Relaxed structures: LaMoN3

In LaMoN3, every La atom was replaced by Sc or Bi. Each began in the structure of LaMoN3, and the atoms and the lattice relaxed within its symmetry.

LaMoN3 (P4mm), unstable to distortion according to a learned potential, relaxed in PBE (Quantum ESPRESSO):
{"group": "P4mm", "cell": {"a": 3.885, "c": 4.623}, "sites": [["La", "1b", 0.5, 0.5, 0.3539], ["Mo", "1a", 0, 0, 0.8056], ["N", "1a", 0, 0, 0.1899], ["N", "2c", 0, 0.5, 0.6935]]}
